Relaxed structures: SrBi3

The outermost plane of Bi on both faces of a (111) film of SrBi3 was replaced by P, Sn or Tl. The film has 16 atoms in its cell. They relaxed, at the in-plane lattice that an earlier step gave it.

A (111) film of SrBi3, about 12 Å thick, relaxed in PBEsol (GPAW):
16
Lattice="7.0523 0 0 -3.5261 6.1074 0 0 0 21.6411" pbc="T T F"
Sr 0 4.072 6.522
Bi 1.655 0.956 6.583
Bi 5.397 0.956 6.583
Bi 3.526 4.196 6.583
Bi -1.724 3.076 9.306
Bi 1.724 3.076 9.306
Bi 0 6.062 9.306
Sr 0 0 9.58
Sr 3.526 2.036 12.061
Bi 0 2.081 12.335
Bi -1.724 5.067 12.335
Bi 1.724 5.067 12.335
Bi 1.871 1.08 15.058
Bi 5.181 1.08 15.058
Bi 3.526 3.947 15.058
Sr 0 4.072 15.119

A (111) film of SrBi3, about 12 Å thick, with P for the outermost Bi, relaxed in PBEsol (GPAW):
16
Lattice="7.0523 0 0 -3.5261 6.1074 0 0 0 21.5962" pbc="T T F"
P 1.113 0.642 6.574
P 5.94 0.642 6.574
P 3.526 4.823 6.574
Sr 0 4.072 6.78
Sr 0 0 9.342
Bi 3.526 0.066 9.48
Bi 1.82 3.021 9.48
Bi 5.232 3.021 9.48
Bi 0 1.97 12.116
Bi -1.82 5.123 12.116
Bi 1.82 5.123 12.116
Sr 3.526 2.036 12.254
Sr 0 4.072 14.816
P 2.413 1.393 15.022
P 4.639 1.393 15.022
P 3.526 3.321 15.022

A (111) film of SrBi3, about 12 Å thick, with Sn for the outermost Bi, relaxed in PBEsol (GPAW):
16
Lattice="7.0523 0 0 -3.5261 6.1074 0 0 0 21.5962" pbc="T T F"
Sr 0 4.072 6.377
Sn 1.593 0.92 6.644
Sn 5.46 0.92 6.644
Sn 3.526 4.268 6.644
Bi -1.75 3.061 9.158
Bi 1.75 3.061 9.158
Bi 0 6.093 9.158
Sr 0 0 9.652
Sr 3.526 2.036 11.945
Bi 0 2.051 12.438
Bi -1.75 5.082 12.438
Bi 1.75 5.082 12.438
Sn 1.933 1.116 14.952
Sn 5.119 1.116 14.952
Sn 3.526 3.875 14.952
Sr 0 4.072 15.22

A (111) film of SrBi3, about 12 Å thick, with Tl for the outermost Bi, relaxed in PBEsol (GPAW):
16
Lattice="7.0523 0 0 -3.5261 6.1074 0 0 0 21.5962" pbc="T T F"
Sr 0 4.072 6.401
Tl 1.77 1.022 6.483
Tl 5.282 1.022 6.483
Tl 3.526 4.063 6.483
Bi 3.526 0.016 9.134
Bi 1.777 3.046 9.134
Bi 5.275 3.046 9.134
Sr 0 0 9.625
Sr 3.526 2.036 11.971
Bi 0 2.02 12.462
Bi -1.777 5.098 12.462
Bi 1.777 5.098 12.462
Tl 1.756 1.014 15.113
Tl 5.297 1.014 15.113
Tl 3.526 4.08 15.113
Sr 0 4.072 15.195
